Relaxed structures from a DFT study of interstitial W in BeO (P63mc)

They can include metastable forms and reference structures, such as a clean host or a free molecule. Learned potentials proposed many of the starting structures, and made any amorphous part.

A periodic cell (Be52O52W, charge +3, net moment 3 μB), relaxed in DD-RSH-CAM:
105
Lattice="6.7271 6.991 0 -2.6908 9.3213 0 4.0363 2.3303 8.741" pbc="T T T"
Be 1.355 3.894 0.025
Be 0 6.2 0.022
Be 2.676 6.223 0.022
Be 1.358 8.549 0.027
Be 3.991 8.58 0.038
Be 0.05 10.896 0.047
Be 2.692 10.873 0.029
Be 5.368 10.884 0.023
Be 4.031 13.146 0.043
Be 1.343 13.191 0.026
W 6.715 6.991 0.673
O 1.341 3.874 1.666
O 4.035 3.894 1.681
O -0.005 6.227 1.655
O 2.704 6.213 1.658
O 1.333 8.544 1.668
O 4.049 8.543 1.679
O -0.01 10.866 1.704
O 2.689 10.875 1.687
O 5.391 10.869 1.66
O 4.03 13.215 1.689
O 5.406 6.23 1.953
O 6.731 8.51 1.957
O -1.375 8.563 1.96
Be 2.685 3.12 2.195
Be 1.343 5.444 2.184
Be 4.021 5.443 2.227
Be 0.009 7.752 2.23
Be 2.682 7.762 2.193
Be 1.353 10.085 2.199
Be 4.048 10.106 2.198
Be 6.729 10.113 2.225
Be 2.684 12.426 2.195
Be 5.399 12.422 2.198
Be 5.281 7.826 2.437
Be 4.033 14.646 2.438
Be -1.258 10.148 2.453
O 1.342 5.444 3.83
O 2.69 7.768 3.834
O 5.389 12.426 3.844
O 2.699 3.107 3.895
O 4.016 5.432 3.896
O 0.015 7.747 3.877
O 1.349 10.1 3.897
O 4.04 10.098 3.863
O 6.728 10.122 3.868
O 2.688 12.422 3.896
O 5.349 7.788 3.983
O 8.103 7.783 4.016
O 4.036 14.721 3.985
Be 4.035 3.907 4.306
Be 2.713 10.86 4.285
Be 1.316 3.919 4.353
Be 2.663 6.225 4.362
Be 5.378 6.215 4.421
Be 1.346 8.498 4.358
Be 4.001 8.54 4.415
Be 6.704 8.586 4.421
Be 0.014 10.885 4.38
Be 5.401 10.89 4.367
Be 4.08 13.181 4.408
Be 6.734 13.196 4.386
Be 5.405 15.495 4.425
O 2.662 6.248 6.014
O 1.334 8.508 6.003
O 4.021 8.518 6.042
O 5.416 10.882 6.018
O 8.049 10.908 6
O 4.074 13.192 6.03
O 6.726 13.199 6.048
O 4.041 3.924 6.117
O 5.404 6.235 6.051
O 9.4 8.538 6.123
O 6.689 8.569 6.051
O 2.725 10.851 6.115
O 5.373 15.492 6.053
Be 2.612 3.171 6.364
Be 1.351 9.998 6.362
Be 2.77 12.463 6.364
Be 4.026 5.65 6.485
Be 7.884 7.66 6.489
Be 4.217 10.001 6.485
Be 2.668 7.769 6.579
Be 5.372 7.773 6.593
Be 6.735 10.118 6.578
Be 5.414 12.422 6.584
Be 8.056 12.455 6.571
Be 4.039 14.737 6.587
Be 6.718 14.725 6.582
Be 4.039 4.044 7.782
Be 9.283 8.469 7.78
Be 2.826 10.793 7.785
O 4.029 5.513 8.129
O 8.013 7.729 8.13
O 4.103 10.067 8.129
O 9.398 10.116 8.052
O 2.711 12.437 8.058
O 8.072 17.06 8.053
O 6.722 5.417 8.237
O 2.675 7.779 8.226
O 5.38 7.768 8.231
O 6.745 10.108 8.227
O 5.38 12.426 8.238
O 8.073 12.429 8.227
O 6.728 14.759 8.236

A periodic cell (Be52O52W, charge +2, net moment 2 μB), relaxed in DD-RSH-CAM:
105
Lattice="6.7271 6.991 0 -2.6908 9.3213 0 4.0363 2.3303 8.741" pbc="T T T"
Be 1.356 3.897 0.026
Be -0.002 6.203 0.018
Be 2.674 6.221 0.017
Be 1.36 8.549 0.024
Be 3.992 8.57 0.026
Be 0.05 10.886 0.032
Be 2.696 10.875 0.025
Be 5.368 10.89 0.023
Be 1.343 13.193 0.022
Be 4.032 13.17 0.032
W 6.722 7.012 0.643
O 1.34 3.875 1.667
O 4.036 3.893 1.673
O -0.004 6.226 1.651
O 2.696 6.215 1.654
O 1.338 8.547 1.665
O 4.043 8.546 1.675
O -0.003 10.87 1.695
O 2.691 10.876 1.68
O 5.389 10.869 1.659
O 4.03 13.216 1.678
O 5.375 6.237 1.978
O 6.731 8.514 2.006
O -1.346 8.572 1.98
Be 2.687 3.117 2.195
Be 1.342 5.444 2.185
Be 4.021 5.446 2.23
Be 0.004 7.76 2.23
Be 2.683 7.762 2.191
Be 1.352 10.09 2.199
Be 4.047 10.103 2.196
Be 6.727 10.101 2.233
Be 2.686 12.431 2.194
Be 5.394 12.428 2.192
Be 5.291 7.811 2.425
Be -1.265 10.137 2.438
Be 4.033 14.686 2.387
O 1.342 5.443 3.831
O 2.692 7.763 3.837
O 5.389 12.429 3.838
O 2.695 3.103 3.883
O 4.013 5.428 3.896
O 0.02 7.745 3.881
O 1.349 10.1 3.893
O 4.036 10.099 3.862
O 6.724 10.129 3.877
O 2.69 12.422 3.88
O 5.342 7.784 3.987
O 8.108 7.783 4.017
O 4.035 14.726 3.965
Be 4.033 3.902 4.339
Be 2.711 10.865 4.307
Be 1.319 3.915 4.352
Be 2.669 6.216 4.366
Be 5.376 6.209 4.418
Be 1.349 8.499 4.357
Be 4.004 8.538 4.413
Be 6.704 8.58 4.409
Be 0.013 10.885 4.391
Be 5.397 10.893 4.366
Be 4.073 13.191 4.392
Be 6.734 13.197 4.383
Be 5.401 15.497 4.413
O 2.668 6.236 6.019
O 1.338 8.501 5.998
O 4.02 8.516 6.041
O 6.689 8.566 6.047
O 5.412 10.881 6.015
O 8.046 10.909 5.99
O 4.079 13.198 6.013
O 6.727 13.198 6.044
O 5.375 15.492 6.05
O 4.041 3.919 6.069
O 5.399 6.222 6.055
O 9.402 8.534 6.119
O 2.726 10.848 6.103
Be 2.628 3.19 6.385
Be 1.353 9.995 6.387
Be 2.757 12.485 6.382
Be 4.028 5.575 6.492
Be 7.905 7.67 6.48
Be 4.198 10.007 6.481
Be 2.674 7.759 6.578
Be 5.369 7.762 6.587
Be 6.734 10.114 6.571
Be 5.41 12.424 6.575
Be 8.059 12.45 6.567
Be 4.039 14.736 6.579
Be 6.719 14.727 6.577
Be 9.274 8.496 7.818
Be 2.835 10.819 7.825
Be 4.037 4.019 8.047
O 9.326 10.12 8.011
O 2.783 12.438 8.013
O 8.076 17.035 8.037
O 4.03 5.52 8.144
O 8.006 7.727 8.129
O 4.109 10.065 8.128
O 6.724 5.419 8.234
O 2.676 7.777 8.225
O 5.377 7.766 8.229
O 6.733 10.106 8.222
O 5.393 12.426 8.231
O 8.074 12.431 8.223
O 6.728 14.759 8.232

A periodic cell (Be52O52W, charge +1, net moment 1 μB), relaxed in DD-RSH-CAM:
105
Lattice="6.7271 6.991 0 -2.6908 9.3213 0 4.0363 2.3303 8.741" pbc="T T T"
Be 1.358 3.896 0.017
Be 0.007 6.196 0.016
Be 2.681 6.221 0.012
Be 1.365 8.547 0.022
Be 4.01 8.571 0.013
Be 0.03 10.885 0.018
Be 2.69 10.876 0.021
Be 5.37 10.888 0.018
Be 1.341 13.194 0.017
Be 4.033 13.17 0.016
W 6.718 6.989 0.639
O 1.341 3.879 1.66
O 4.031 3.889 1.667
O -0.002 6.222 1.651
O 2.697 6.212 1.652
O 1.341 8.541 1.663
O 4.043 8.547 1.667
O -0.007 10.869 1.682
O 2.689 10.875 1.671
O 5.386 10.874 1.656
O 4.032 13.21 1.672
O 5.374 6.215 2.017
O -1.346 8.548 2.022
O 6.729 8.543 2.024
Be 2.684 3.11 2.19
Be 1.343 5.442 2.18
Be 4.028 5.442 2.237
Be -0.001 7.76 2.239
Be 2.692 7.763 2.186
Be 1.344 10.089 2.193
Be 4.045 10.1 2.191
Be 6.725 10.102 2.235
Be 2.685 12.432 2.191
Be 5.389 12.43 2.188
Be 5.314 7.807 2.396
Be -1.29 10.13 2.406
Be 4.033 14.687 2.393
O 1.342 5.445 3.827
O 2.695 7.765 3.831
O 4.04 10.098 3.847
O 5.387 12.429 3.836
O 2.691 3.103 3.868
O 3.999 5.423 3.9
O 0.029 7.736 3.888
O 1.346 10.095 3.866
O 6.722 10.141 3.882
O 2.688 12.425 3.861
O 5.344 7.79 3.984
O 8.104 7.786 4.008
O 4.034 14.72 3.98
Be 4.031 3.896 4.346
Be 2.707 10.865 4.325
Be 1.322 3.914 4.352
Be 2.669 6.219 4.367
Be 5.372 6.212 4.402
Be 1.351 8.506 4.355
Be 4.01 8.544 4.409
Be 6.709 8.58 4.401
Be 0.012 10.881 4.393
Be 5.391 10.892 4.37
Be 4.064 13.188 4.395
Be 6.733 13.195 4.384
Be 5.402 15.505 4.402
O 4.041 3.913 6.042
O 2.668 6.234 6.016
O 5.395 6.226 6.047
O 1.344 8.501 5.986
O 4.018 8.53 6.041
O 6.699 8.569 6.046
O 2.721 10.854 6.02
O 5.396 10.883 6.018
O 8.042 10.911 5.982
O 4.077 13.197 6.01
O 6.725 13.197 6.042
O 5.383 15.505 6.046
O 9.41 8.542 6.087
Be 2.626 3.171 6.397
Be 1.367 10.013 6.394
Be 2.756 12.45 6.397
Be 4.031 5.556 6.483
Be 7.959 7.704 6.48
Be 4.131 10.047 6.486
Be 2.677 7.763 6.571
Be 5.374 7.772 6.576
Be 6.726 10.115 6.565
Be 5.401 12.424 6.574
Be 8.059 12.446 6.565
Be 4.041 14.745 6.567
Be 6.723 14.736 6.568
Be 9.315 8.488 7.988
O 9.323 10.17 7.998
O 2.779 12.468 8.001
O 8.089 16.976 7.997
Be 4.033 4.015 8.064
O 4.033 5.523 8.139
O 8.007 7.728 8.135
O 4.116 10.057 8.141
Be 2.806 10.801 8.097
O 6.726 5.425 8.225
O 2.685 7.768 8.222
O 5.383 7.767 8.224
O 6.734 10.108 8.219
O 5.389 12.424 8.228
O 8.068 12.441 8.22
O 6.724 14.753 8.225

A periodic cell (Be52O52W), relaxed in DD-RSH-CAM:
105
Lattice="6.7271 6.991 0 -2.6908 9.3213 0 4.0363 2.3303 8.741" pbc="T T T"
O 5.063 6.47 1.542
O 3.771 8.713 1.548
O 6.376 8.667 1.534
O 1.335 3.831 1.641
O 4.041 3.952 1.642
O 2.597 6.225 1.643
O 1.32 8.565 1.646
O 0.139 10.925 1.605
O 5.361 10.877 1.625
O 2.691 10.956 1.627
O 4.069 13.087 1.605
O 0.007 6.151 1.652
O -1.167 8.424 1.658
Be 5.006 7.995 1.947
Be 2.715 3.131 2.18
Be 1.337 5.377 2.18
Be 3.986 5.513 2.173
Be 0.133 7.66 2.234
Be 2.607 7.784 2.17
Be 1.466 10.131 2.189
Be 6.681 10.061 2.173
Be 3.988 10.193 2.167
Be 5.428 12.323 2.194
Be 2.676 12.475 2.183
Be -0.767 9.926 2.272
Be 4.458 14.353 2.288
W 6.709 6.998 2.828
O 5.094 7.944 3.75
O 2.731 3.089 3.826
O 1.372 5.364 3.826
O 4.02 5.472 3.835
O 2.653 7.773 3.824
O 6.73 10.043 3.834
O 1.486 10.12 3.838
O 4.017 10.167 3.829
O 5.453 12.31 3.84
O 2.718 12.473 3.835
O 4.477 14.471 3.809
O 5.863 16.845 3.793
O 0.173 7.643 3.859
Be 1.356 3.825 4.356
Be 4.061 3.922 4.364
Be 2.665 6.212 4.356
Be 5.23 6.412 4.408
Be 1.379 8.546 4.383
Be 6.499 8.544 4.417
Be 3.889 8.644 4.371
Be 5.402 10.83 4.374
Be 0.137 10.867 4.394
Be 2.727 10.934 4.389
Be 4.116 13.108 4.41
Be 6.777 13.125 4.376
Be 5.575 15.417 4.459
O 4.036 3.903 6.013
O 2.673 6.227 6.002
O 5.353 6.244 6.008
O 6.686 8.545 6.013
O 1.34 8.566 6.039
O 3.998 8.57 6.022
O 9.427 8.554 6.024
O 5.369 10.864 6.021
O 8.055 10.868 5.998
O 4.034 13.193 6.045
O 6.721 13.193 6.021
O 5.405 15.521 6.048
O 2.685 10.902 6.05
Be 2.676 3.121 6.523
Be 4.016 5.452 6.54
Be 8.059 7.767 6.524
Be 6.707 10.096 6.54
Be 8.063 12.432 6.526
Be 4.032 14.77 6.527
Be 2.674 7.778 6.552
Be 5.349 7.779 6.571
Be 1.337 10.117 6.583
Be 4.022 10.11 6.565
Be 2.676 12.445 6.58
Be 5.383 12.419 6.557
Be 6.735 14.753 6.57
O 9.355 10.138 8.132
O 6.714 5.449 8.186
O 4.017 5.46 8.171
O 2.679 7.777 8.188
O 5.355 7.765 8.201
O 8.032 7.78 8.17
O 4.022 10.095 8.204
O 6.683 10.099 8.174
O 5.379 12.431 8.194
O 8.051 12.466 8.161
O 6.714 14.776 8.199
O 2.668 12.441 8.252
O 8.045 17.112 8.251
Be 3.954 3.911 8.714
Be 5.363 6.202 8.728
Be 4.021 8.533 8.734
Be 6.693 8.548 8.729
Be 9.339 8.609 8.72
Be 2.686 10.873 8.733
Be 5.359 10.882 8.727
Be 7.987 10.928 8.651
Be 4.043 13.228 8.71
Be 6.715 13.235 8.72
Be 9.403 13.215 8.717
Be 8.061 15.534 8.717
Be 5.366 15.567 8.724

A periodic cell (Be52O52W, charge -1, net moment 1 μB), relaxed in DD-RSH-CAM:
105
Lattice="6.7271 6.991 0 -2.6908 9.3213 0 4.0363 2.3303 8.741" pbc="T T T"
Be -1.335 8.573 0.024
Be 4.026 13.245 0.04
O 5.033 6.534 1.482
O 3.795 8.735 1.542
O 6.421 8.726 1.466
O 1.343 3.865 1.629
O 4.055 3.963 1.64
O -0.005 6.182 1.647
O 2.6 6.235 1.636
O -1.063 8.591 1.577
O 1.358 8.571 1.637
O 2.698 10.947 1.626
O 5.36 10.901 1.615
O 0.165 10.974 1.584
O 4.051 13.097 1.694
Be 5.048 8.04 1.921
Be 2.722 3.16 2.172
Be 1.328 5.414 2.178
Be 4.017 5.54 2.173
Be 0.079 7.713 2.206
Be 2.623 7.788 2.168
Be -0.725 9.946 2.22
Be 1.473 10.124 2.176
Be 6.694 10.092 2.151
Be 4.001 10.2 2.169
Be 2.66 12.438 2.186
Be 5.42 12.359 2.209
W 6.708 6.998 2.748
Be 3.999 14.229 2.722
O 5.101 7.934 3.749
O 5.838 16.919 3.732
O 2.732 3.103 3.819
O 1.349 5.38 3.823
O 3.967 5.46 3.837
O 0.161 7.683 3.831
O 2.65 7.772 3.82
O 6.753 10 3.815
O 1.473 10.112 3.829
O 4.012 10.141 3.832
O 5.491 12.199 3.84
O 2.712 12.433 3.856
O 4.58 14.241 4.088
Be 1.347 3.833 4.338
Be 5.286 6.334 4.334
Be 4.054 3.923 4.363
Be 2.648 6.215 4.351
Be 1.364 8.54 4.366
Be 6.511 8.479 4.394
Be 3.898 8.61 4.366
Be 5.429 10.755 4.366
Be 0.127 10.878 4.372
Be 2.714 10.895 4.393
Be 6.73 13.153 4.357
Be 5.489 15.443 4.433
Be 4.157 12.923 4.537
O 4.037 3.9 6.005
O 2.662 6.234 6.001
O 5.359 6.223 5.992
O 6.691 8.533 6.006
O 1.338 8.565 6.035
O 3.994 8.555 6.024
O 9.429 8.557 6.011
O 5.38 10.835 6.022
O 2.679 10.878 6.05
O 8.051 10.869 5.983
O 6.711 13.198 6.022
O 4.033 13.106 6.133
O 5.417 15.543 6.062
Be 2.676 3.127 6.504
Be 4.022 5.462 6.516
Be 5.352 7.761 6.549
Be 8.06 7.767 6.522
Be 6.713 10.079 6.532
Be 8.058 12.438 6.514
Be 4.041 14.753 6.489
Be 2.665 7.783 6.561
Be 1.334 10.108 6.589
Be 4.026 10.093 6.567
Be 2.667 12.42 6.602
Be 5.401 12.391 6.588
Be 6.733 14.765 6.567
O 4.022 5.493 8.14
O 9.362 10.16 8.101
O 6.723 5.461 8.174
O 2.67 7.799 8.207
O 5.36 7.774 8.19
O 8.035 7.788 8.16
O 4.037 10.1 8.19
O 6.699 10.101 8.167
O 5.399 12.427 8.21
O 2.661 12.465 8.231
O 8.055 12.474 8.152
O 6.725 14.787 8.215
O 8.047 17.127 8.255
Be 7.998 10.936 8.643
Be 3.966 3.943 8.672
Be 5.371 6.22 8.711
Be 4.022 8.552 8.739
Be 6.701 8.555 8.727
Be 9.344 8.629 8.7
Be 5.369 10.879 8.735
Be 4.049 13.242 8.693
Be 6.727 13.243 8.72
Be 9.407 13.233 8.712
Be 5.373 15.578 8.717

A periodic cell (Be52O52W, charge -2), relaxed in DD-RSH-CAM:
105
Lattice="6.7271 6.991 0 -2.6908 9.3213 0 4.0363 2.3303 8.741" pbc="T T T"
Be 1.464 8.497 0.018
Be 4.083 8.619 0.013
Be 2.591 10.797 0.041
Be -0.015 10.903 0.004
Be 1.198 13.104 0.034
Be -0.911 8.234 0.137
Be 4.263 13.673 0.092
W 3.997 16.093 0.618
O 2.656 6.206 1.641
O -0.84 8.744 1.596
O 6.737 8.711 1.624
O 1.332 3.941 1.661
O 3.989 3.901 1.69
O -0.001 6.227 1.65
O 1.496 8.518 1.669
O 4.083 8.579 1.667
O 2.685 10.834 1.692
O 5.368 10.927 1.663
O 0.056 10.979 1.66
O 3.977 13.104 1.751
O 5.179 6.226 2.045
Be 2.677 3.15 2.208
Be 1.328 5.465 2.196
Be 0.141 7.76 2.221
Be 2.783 7.75 2.164
Be -1.223 10.146 2.214
Be 1.364 10.098 2.182
Be 4.042 10.12 2.198
Be 6.716 10.18 2.189
Be 2.651 12.383 2.18
Be 5.35 12.453 2.221
Be 3.927 5.412 2.258
Be 5.325 7.773 2.31
Be 3.769 14.627 2.251
O 2.67 3.127 3.848
O 1.341 5.46 3.845
O 2.781 7.736 3.766
O 0.027 7.754 3.818
O 8.083 7.784 3.829
O 1.343 10.114 3.808
O 6.736 10.136 3.839
O 3.978 5.407 3.921
O 5.411 7.827 3.9
O 4.047 10.113 3.851
O 2.668 12.421 3.87
O 5.391 12.437 3.869
O 4.042 14.731 3.873
Be 5.377 6.215 4.343
Be 1.414 8.516 4.255
Be 1.345 3.917 4.391
Be 4.022 3.88 4.407
Be 2.683 6.223 4.396
Be 4.053 8.559 4.386
Be 6.746 8.583 4.367
Be -0.003 10.899 4.365
Be 2.691 10.879 4.384
Be 5.395 10.897 4.386
Be 4.034 13.193 4.402
Be 6.734 13.229 4.428
Be 5.398 15.516 4.354
O 1.546 8.498 5.742
O 4.046 3.909 6.026
O 2.688 6.227 6.026
O 5.386 6.236 5.999
O 4.086 8.546 6.008
O 6.729 8.578 5.999
O 9.384 8.586 5.98
O 2.713 10.865 6.039
O 5.406 10.882 6.012
O 8.077 10.91 6.02
O 4.039 13.199 6.04
O 6.725 13.203 6.039
O 5.358 15.544 5.984
Be 1.332 9.97 6.407
Be 4.032 5.495 6.523
Be 8.02 7.748 6.482
Be 2.707 7.798 6.511
Be 5.403 7.779 6.542
Be 4.083 10.087 6.529
Be 2.714 3.153 6.588
Be 6.762 10.122 6.554
Be 2.671 12.427 6.599
Be 5.396 12.44 6.585
Be 8.047 12.476 6.574
Be 4.025 14.76 6.553
Be 6.701 14.916 6.819
O 7.409 16.16 7.556
O 7.896 7.664 8.127
O 6.592 5.45 8.202
O 4.001 5.65 8.166
O 2.718 7.85 8.199
O 5.404 7.782 8.195
O 4.28 9.987 8.15
O 6.826 10.098 8.204
O 9.445 10.42 8.167
O 5.312 12.295 8.23
O 8.028 12.503 8.226
O 2.664 12.631 8.189
O 6.277 14.463 8.272
Be 6.691 17.215 8.274
Be 4.032 4.201 8.644
Be 5.36 6.281 8.735
Be 4.084 8.488 8.723
Be 6.743 8.544 8.735
Be 9.345 13.332 8.738

A periodic cell (Be52O52W, charge -3, net moment 1 μB), relaxed in DD-RSH-CAM:
105
Lattice="6.7271 6.991 0 -2.6908 9.3213 0 4.0363 2.3303 8.741" pbc="T T T"
Be -0.049 6.24 0.021
Be 2.649 6.251 0.029
Be 1.355 8.561 0.044
Be -0.003 10.915 0.006
Be 2.67 10.927 0.015
Be 4.099 13.564 0.379
O 4.852 6.615 1.383
O 1.355 3.931 1.641
O 4.091 3.921 1.642
O 2.489 6.297 1.577
O 1.564 8.613 1.564
O 6.772 8.589 1.614
O 4.024 8.707 1.638
O 2.615 10.823 1.65
O 5.466 10.771 1.642
O 0.081 11.122 1.643
W 4.144 15.611 1.556
O -0.057 6.135 1.67
O -0.651 9.005 1.733
O 4.049 12.612 1.861
Be 2.68 7.762 2.11
Be 1.31 10.028 2.121
Be 2.74 3.267 2.166
Be 4.682 5.317 2.198
Be 1.331 5.506 2.159
Be 5.222 7.904 2.2
Be 6.78 10.091 2.159
Be 4.007 10.163 2.165
Be 5.458 12.241 2.235
Be 2.617 12.28 2.209
Be -0.534 7.596 2.258
Be -1.11 10.308 2.284
Be 4.044 13.955 2.635
O 2.7 3.163 3.832
O 1.354 5.45 3.847
O 4.097 5.439 3.843
O 2.7 7.761 3.814
O 5.364 7.792 3.842
O 1.312 10.077 3.827
O 4.034 10.103 3.839
O 6.746 10.095 3.83
O -0.041 7.705 3.881
O 8.074 7.824 3.891
O 2.656 12.38 3.908
O 5.42 12.357 3.935
O 4.052 14.562 4.218
Be 2.724 6.219 4.313
Be 1.315 8.498 4.305
Be 1.351 3.915 4.354
Be 4.049 3.91 4.375
Be 5.426 6.168 4.375
Be 4.009 8.538 4.366
Be 6.72 8.552 4.366
Be 2.668 10.839 4.359
Be 5.397 10.834 4.396
Be -0.003 10.914 4.358
Be 6.737 13.188 4.421
Be 5.373 15.475 4.4
Be 4.05 13.058 4.579
O 9.375 8.603 5.946
O 4.043 3.915 6.005
O 2.693 6.227 6.011
O 5.374 6.241 6.048
O 1.331 8.52 5.957
O 4.017 8.548 6.003
O 6.698 8.561 6.001
O 2.696 10.868 5.976
O 5.391 10.856 6.026
O 8.058 10.909 5.988
O 5.395 15.558 6.049
O 4.049 13.131 6.139
O 6.726 13.205 6.06
Be 1.296 10.091 6.401
Be 2.681 3.16 6.503
Be 8.043 7.781 6.523
Be 4.044 10.084 6.537
Be 4.036 5.472 6.557
Be 2.66 7.793 6.583
Be 5.359 7.782 6.566
Be 6.733 10.104 6.558
Be 2.675 12.423 6.567
Be 5.4 12.407 6.62
Be 8.076 12.459 6.563
Be 4.041 14.77 6.564
Be 6.737 14.787 6.618
O 7.955 17.154 7.899
O 7.998 7.784 8.124
O 4.054 10.095 8.138
O 9.39 10.212 8.093
O 2.694 12.482 8.147
O 4.038 5.47 8.187
O 6.714 5.478 8.197
O 2.694 7.798 8.213
O 5.347 7.791 8.183
O 6.748 10.129 8.159
O 5.374 12.446 8.216
O 8.066 12.483 8.197
O 6.679 14.773 8.223
Be 2.631 10.79 8.499
Be 9.287 8.627 8.574
Be 4.043 3.897 8.695
Be 5.379 6.258 8.727
Be 8.057 10.934 8.735
Be 9.417 13.253 8.738
Be 5.405 15.576 8.729

A periodic cell (Be52O52W, charge -4), relaxed in DD-RSH-CAM:
105
Lattice="6.7271 6.991 0 -2.6908 9.3213 0 4.0363 2.3303 8.741" pbc="T T T"
Be 2.694 6.251 0.027
Be 1.337 8.549 0.042
Be 0.002 1.031 0.132
Be 4.05 13.8 0.445
O 1.344 3.928 1.642
O 4.063 3.913 1.639
O -0.082 6.14 1.641
O 2.441 6.299 1.554
O 1.547 8.614 1.567
O 4.008 8.765 1.608
O 2.596 10.831 1.633
O 5.472 10.767 1.634
O 0.078 11.118 1.63
O 4.736 6.671 1.745
O 6.788 8.562 1.708
O 4.039 12.608 1.725
W 4.04 15.643 1.747
O -0.698 9.009 1.776
Be 1.305 5.505 2.135
Be 2.691 7.753 2.082
Be 1.303 10.03 2.108
Be 6.779 10.085 2.146
Be 4.001 10.198 2.129
Be 2.6 12.293 2.139
Be 2.723 3.262 2.154
Be -0.58 7.589 2.241
Be 5.446 12.239 2.152
Be 4.635 5.283 2.267
Be 5.127 7.977 2.312
Be -1.104 10.331 2.295
Be 4.032 13.851 2.59
O 2.699 3.161 3.83
O 1.341 5.454 3.832
O 2.716 7.762 3.797
O 1.32 10.089 3.813
O 4.035 10.122 3.817
O 6.741 10.119 3.841
O 4.089 5.418 3.894
O -0.056 7.707 3.866
O 5.371 7.84 3.92
O 8.079 7.839 3.909
O 2.682 12.418 3.867
O 5.383 12.391 3.893
O 4.046 14.654 4.172
Be 2.721 6.216 4.315
Be 1.32 8.483 4.269
Be 2.686 10.864 4.326
Be 1.349 3.922 4.353
Be 4.048 3.904 4.392
Be 5.394 6.195 4.431
Be 4 8.566 4.393
Be 6.732 8.584 4.402
Be 0.006 10.919 4.362
Be 5.385 10.859 4.384
Be 6.725 13.194 4.399
Be 5.389 15.509 4.423
Be 4.048 13.122 4.562
O 1.338 8.48 5.893
O 9.406 8.594 5.942
O 2.718 10.885 5.927
O 4.05 3.902 6.007
O 2.692 6.216 5.984
O 4.02 8.57 6.006
O 6.727 8.576 6.026
O 5.387 10.87 6.018
O 8.067 10.906 5.981
O 6.72 13.193 6.03
O 5.399 15.576 6.05
O 5.381 6.255 6.054
O 4.055 13.17 6.108
Be 1.346 10.044 6.321
Be 2.692 3.147 6.52
Be 4.037 5.467 6.601
Be 2.673 7.775 6.58
Be 5.371 7.799 6.577
Be 8.085 7.801 6.568
Be 4.029 10.102 6.566
Be 6.738 10.117 6.567
Be 2.682 12.43 6.554
Be 5.398 12.415 6.609
Be 8.083 12.456 6.55
Be 4.044 14.796 6.58
Be 6.736 14.776 6.601
O 1.344 10.013 7.79
O 9.369 10.157 8.086
O 2.741 12.463 8.111
O 4.05 5.532 8.161
O 6.709 5.486 8.191
O 2.763 7.751 8.156
O 5.392 7.805 8.171
O 8.074 7.795 8.165
O 4.04 10.101 8.165
O 6.75 10.138 8.159
O 5.367 12.435 8.2
O 8.069 12.476 8.17
O 6.617 14.725 8.171
Be 9.578 8.515 8.602
Be 2.524 10.832 8.595
Be 5.35 6.247 8.702
Be 3.998 8.558 8.716
Be 8.083 10.923 8.717
Be 6.705 13.248 8.721
Be 9.464 13.238 8.687
Be 4.027 13.25 8.725
Be 5.412 15.585 8.716

A periodic cell (Be52O52W, charge +6), relaxed in DD-RSH-CAM:
105
Lattice="6.7271 6.991 0 -2.6908 9.3213 0 4.0363 2.3303 8.741" pbc="T T T"
O 1.352 3.928 1.617
O 4.046 3.96 1.621
O -0.03 6.256 1.644
O 2.646 6.265 1.625
O 1.376 8.582 1.632
O 4.025 8.625 1.627
O 6.732 8.562 1.636
O -1.167 8.697 1.635
O 5.402 10.882 1.632
O 0.022 10.96 1.624
O 5.204 6.368 1.664
O 2.663 10.901 1.653
O 4.023 13.064 1.668
W 4.032 14.82 1.871
Be 1.317 10.112 2.124
Be 4.032 10.15 2.117
Be 6.766 10.14 2.135
Be 1.398 1.029 2.217
Be 2.679 3.18 2.155
Be 3.828 5.44 2.221
Be 1.342 5.46 2.165
Be 0.206 7.733 2.223
Be 2.715 7.816 2.164
Be 5.332 8.024 2.228
Be 5.522 12.328 2.202
Be 2.532 12.366 2.176
O 4.057 14.792 3.7
O 2.699 3.17 3.803
O 1.333 5.478 3.808
O 4.017 5.488 3.816
O 0.017 7.796 3.819
O 2.701 7.812 3.815
O 5.37 7.834 3.822
O 8.08 7.823 3.813
O 1.312 10.123 3.844
O 6.76 10.117 3.787
O 4.037 10.175 3.828
O 5.372 12.442 3.821
O 2.693 12.463 3.806
Be 2.636 10.879 4.069
Be 5.476 10.849 4.218
Be 1.352 3.939 4.345
Be 1.375 8.533 4.324
Be -0.033 10.98 4.319
Be 4.043 13.255 4.262
Be 3.999 3.949 4.364
Be 2.65 6.258 4.362
Be 5.206 6.362 4.42
Be 4.015 8.593 4.362
Be 6.728 8.594 4.372
Be 6.754 13.227 4.373
Be 5.528 15.661 4.392
Be 4.017 11.623 5.548
O 4.023 13.128 5.924
O 4.008 3.953 5.991
O 5.386 6.242 5.984
O 2.686 6.254 5.994
O 4.046 8.545 5.998
O 1.359 8.599 6.007
O 6.722 8.59 5.995
O 9.429 8.6 5.997
Be 1.351 10.148 6.043
O 2.739 10.944 6.011
O 5.301 10.936 5.981
O 8.05 10.925 5.989
O 6.74 13.259 6.003
O 5.38 15.571 5.966
Be 2.663 3.202 6.5
Be 2.717 7.766 6.51
Be 8.046 7.809 6.503
Be 8.091 12.472 6.541
Be 6.716 14.797 6.512
Be 4.035 14.878 6.542
Be 4.008 5.501 6.55
Be 5.401 7.79 6.552
Be 6.791 10.106 6.552
Be 5.525 12.527 6.643
Be 2.551 12.593 6.617
Be 4.098 9.935 6.652
O 6.735 5.482 8.146
O 8.062 7.81 8.145
O 4.039 5.476 8.183
O 2.701 7.801 8.163
O 5.378 7.805 8.182
O 4.053 10.117 8.201
O 6.729 10.143 8.169
O 9.415 10.163 8.152
O 2.688 12.495 8.179
O 5.39 12.474 8.203
O 8.069 12.482 8.19
O 6.719 14.803 8.159
Be 9.328 8.647 8.413
Be 8.078 15.489 8.416
Be 2.801 10.982 8.535
O 8.078 17.143 8.56
Be 4.015 3.957 8.718
Be 5.379 6.258 8.709
Be 4.049 8.542 8.73
Be 6.698 8.593 8.71
Be 5.427 10.913 8.732
Be 8.057 10.941 8.704
Be 6.74 13.239 8.722
Be 9.425 13.222 8.701
Be 4.059 13.29 8.718
Be 5.369 15.587 8.683
